Crystal record: IrRhCdAl (F-43m)

IrRhCdAl was built from IrRhZnGa (F-43m) by replacing Zn by Cd, then replacing Ga by Al.

Method
We optimised the atoms and lattice with plane-wave r2SCAN in our DFT code, keeping the symmetry. For comparison we relaxed it with the hybrid HSE06 (our DFT code), PBEsol (VASP) and LDA+SOC (our DFT code).

Computing times, on virtual CPUs of a shared AMD EPYC server
Method | k-points | One run
r2SCAN (our DFT code) | 10×10×10 | 26 s on 1 CPU
r2SCAN (VASP) | 10×10×10 | not given
PBEsol (VASP) | 10×10×10 | not given
LDA+SOC (our DFT code) | 10×10×10 | 24 s on 1 CPU
OFR2 (VASP) | 10×10×10 | not given
rSCAN (GPAW) | 10×10×10 | not given
HSE06 (our DFT code) | 8×8×8 | 53 s on 2 CPUs
RPA@r2SCAN (VASP) | n/a | not given
PBEsol+DMFT (w2dynamics) | 16×16×16 | not given
One run is the wall time to compute the 4-atom cell from scratch, at fixed geometry with those k-points, plus any analysis of its bands, orbitals and charges, which differs between methods. The RPA's time for a cell covers about twenty starts of its program, on the primitive cell and several k-meshes, which count as one run. DMFT's k-points and times are for primitive cells, which can have fewer atoms, and one run covers its bands and all the iterations of its loop.

HSE06 tends to make a metal's bands too wide and its moments too large, so a GGA is often nearer to measurement. The density of states is a broadened average over interpolated bands, and can be 20% or more from the value at the Fermi level itself.

Structure
The crystal is cubic (F-43m). Its primitive cell in extended XYZ format, in Å:
4
Lattice="-3.0991 -2.1914 -2.1914 0 -4.3827 0 -3.0991 -2.1914 2.1914" pbc="T T T"
Cd -4.649 -6.574 0
Al -1.55 -2.191 0
Rh 0 0 0
Ir -3.099 -4.383 0

Properties
Property | Method and value
Formation energy (eV/atom) | r2SCAN gives −0.454, HSE06 gives −0.557, PBEsol gives −0.376, LDA+SOC gives −0.400
Volume per atom (Å³) | r2SCAN gives 14.88, HSE06 gives 14.81, PBEsol gives 14.78, LDA+SOC gives 14.36
Bulk modulus (GPa) | HSE06 gives 201, PBEsol gives 205, LDA+SOC gives 218
Density of states at E_F (states/eV per atom) | r2SCAN gives 0.29, HSE06 gives 0.23, PBEsol gives 0.31, LDA+SOC gives 0.32
Shear modulus (GPa) | HSE06 gives 82, PBEsol gives 74, LDA+SOC gives 77
Debye temperature from elasticity (K) | HSE06 gives 352, PBEsol gives 336, LDA+SOC gives 340

It has no band gap in r2SCAN, and the states at the Fermi level are mainly Rh d and Ir d. It has none in HSE06 either. Dynamical mean-field theory (PBEsol+DMFT in w2dynamics; U = 4.5 eV and J = 0.67 eV on Rh d) describes the paramagnet at 600 K. Such results depend on U and J. The paramagnet is a Fermi liquid. It has a mass enhancement of 1.1 and no large unscreened d moment.

Stability
At 0 K, r2SCAN finds no imaginary vibration at the zone centre. The RPA's numerical error is about 5 meV per atom in a crystal with a clear gap and 15 in one without, or at times three times that, so it doesn't resolve smaller differences. In RPA@r2SCAN (VASP), at the r2SCAN geometry, this crystal's formation energy from the elements is −0.441 eV/atom.